Relaxed structures: WIr3

The amount of Mn in WIr3 was varied, by putting it in place of one W atom in cells of 48, 24 and 16 atoms. In each cell the atoms and the lattice relaxed.

WIr3 (P63/mmc), relaxed in LDA (VASP):
{"group": "P6_3/mmc", "cell": {"a": 5.479, "c": 4.373}, "sites": [["Ir", "6h", 0.1664, 0.3328, 0.75], ["W", "2c", "1/3", "2/3", 0.25]]}

WIr3 (P63/mmc), relaxed in MS0 (VASP):
{"group": "P6_3/mmc", "cell": {"a": 5.461, "c": 4.365}, "sites": [["Ir", "6h", 0.1659, 0.3319, 0.75], ["W", "2c", "1/3", "2/3", 0.25]]}

Mn substituting for W in WIr3 (P63/mmc), 8.33% Mn, spin-polarized, relaxed in r2SCAN (our DFT code):
{"group": "P-62m", "cell": {"a": 9.535, "c": 8.794}, "sites": [["Ir", "3f", 0, 0.5004, 0], ["Ir", "3g", 0, 0.4998, 0.5], ["Ir", "6i", 0, 0.8316, 0.2529], ["Ir", "6j", 0.1674, 0.8317, 0], ["Ir", "6k", 0.1665, 0.832, 0.5], ["Ir", "12l", 0.166, 0.6661, 0.2503], ["Mn", "1a", 0, 0, 0], ["W", "1b", 0, 0, 0.5], ["W", "2c", "1/3", "2/3", 0], ["W", "2d", "1/3", "2/3", 0.5], ["W", "6i", 0, 0.3312, 0.2488]]}

Mn substituting for W in WIr3 (P63/mmc), 8.33% Mn, spin-polarized, relaxed in PBEsol (our DFT code):
{"group": "P-62m", "cell": {"a": 9.497, "c": 8.76}, "sites": [["Ir", "3f", 0, 0.5001, 0], ["Ir", "3g", 0, 0.4997, 0.5], ["Ir", "6i", 0, 0.1673, 0.2484], ["Ir", "6j", 0.1662, 0.3341, 0], ["Ir", "6k", 0.1666, 0.3343, 0.5], ["Ir", "12l", 0.1659, 0.4996, 0.2499], ["Mn", "1b", 0, 0, 0.5], ["W", "1a", 0, 0, 0], ["W", "2c", "1/3", "2/3", 0], ["W", "2d", "1/3", "2/3", 0.5], ["W", "6i", 0, 0.6683, 0.2509]]}

Mn substituting for W in WIr3 (P63/mmc), 16.7% Mn, spin-polarized, relaxed in r2SCAN (our DFT code):
{"group": "R32", "cell": {"a": 9.525, "c": 13.197}, "sites": [["Ir", "9d", 0, 0.1673, 0], ["Ir", "9e", 0, 0.4989, 0.5], ["Ir", "18f", 0.0002, 0.1683, 0.6681], ["Ir", "18f", 0.0017, 0.5006, 0.8331], ["Mn", "3b", 0, 0, 0.5], ["W", "6c", 0, 0, 0.1687], ["W", "9d", 0, 0.6656, 0]]}

Mn substituting for W in WIr3 (P63/mmc), 16.7% Mn, spin-polarized, relaxed in PBEsol (our DFT code):
{"group": "R32", "cell": {"a": 9.486, "c": 13.123}, "sites": [["Ir", "9d", 0, 0.1676, 0], ["Ir", "9e", 0, 0.499, 0.5], ["Ir", "18f", 0.0004, 0.1672, 0.6671], ["Ir", "18f", 0.0006, 0.4999, 0.8334], ["Mn", "3b", 0, 0, 0.5], ["W", "6c", 0, 0, 0.1681], ["W", "9d", 0, 0.6662, 0]]}

Mn substituting for W in WIr3 (P63/mmc), 25% Mn, spin-polarized, relaxed in r2SCAN (our DFT code):
{"group": "P-6m2", "cell": {"a": 5.496, "c": 8.79}, "sites": [["Ir", "3j", 0.501, 0.002, 0], ["Ir", "3k", 0.5005, 0.0011, 0.5], ["Ir", "6n", 0.3355, 0.1678, 0.2527], ["Mn", "1a", 0, 0, 0], ["W", "1b", 0, 0, 0.5], ["W", "2h", "1/3", "2/3", 0.2464]]}

Mn substituting for W in WIr3 (P63/mmc), 25% Mn, spin-polarized, relaxed in PBEsol (our DFT code):
{"group": "P-6m2", "cell": {"a": 5.466, "c": 8.744}, "sites": [["Ir", "3j", 0.5007, 0.0014, 0], ["Ir", "3k", 0.501, 0.002, 0.5], ["Ir", "6n", 0.3336, 0.1668, 0.2505], ["Mn", "1a", 0, 0, 0], ["W", "1b", 0, 0, 0.5], ["W", "2h", "1/3", "2/3", 0.2482]]}

Mn substituting for W in WIr3 (P63/mmc), 25% Mn, spin-polarized, relaxed in LDA (VASP):
{"group": "P-6m2", "cell": {"a": 5.45, "c": 8.717}, "sites": [["Ir", "3j", 0.5006, 0.0011, 0], ["Ir", "3k", 0.5011, 0.0022, 0.5], ["Ir", "6n", 0.3325, 0.1662, 0.2495], ["Mn", "1a", 0, 0, 0], ["W", "1b", 0, 0, 0.5], ["W", "2h", "1/3", "2/3", 0.2486]]}

Mn substituting for W in WIr3 (P63/mmc), 25% Mn, spin-polarized, relaxed in MS0 (VASP):
{"group": "P-6m2", "cell": {"a": 5.445, "c": 8.719}, "sites": [["Ir", "3j", 0.5013, 0.0026, 0], ["Ir", "3k", 0.5011, 0.0023, 0.5], ["Ir", "6n", 0.336, 0.168, 0.2519], ["Mn", "1a", 0, 0, 0], ["W", "1b", 0, 0, 0.5], ["W", "2h", "1/3", "2/3", 0.2473]]}

Mn substituting for W in WIr3 (P63/mmc), 25% Mn, spin-polarized, relaxed in HSE06 (our DFT code):
{"group": "P-6m2", "cell": {"a": 5.476, "c": 8.778}, "sites": [["Ir", "3j", 0.5018, 0.0037, 0], ["Ir", "3k", 0.0004, 0.5002, 0.5], ["Ir", "6n", 0.3377, 0.1689, 0.2545], ["Mn", "1a", 0, 0, 0], ["W", "1b", 0, 0, 0.5], ["W", "2h", "1/3", "2/3", 0.2439]]}
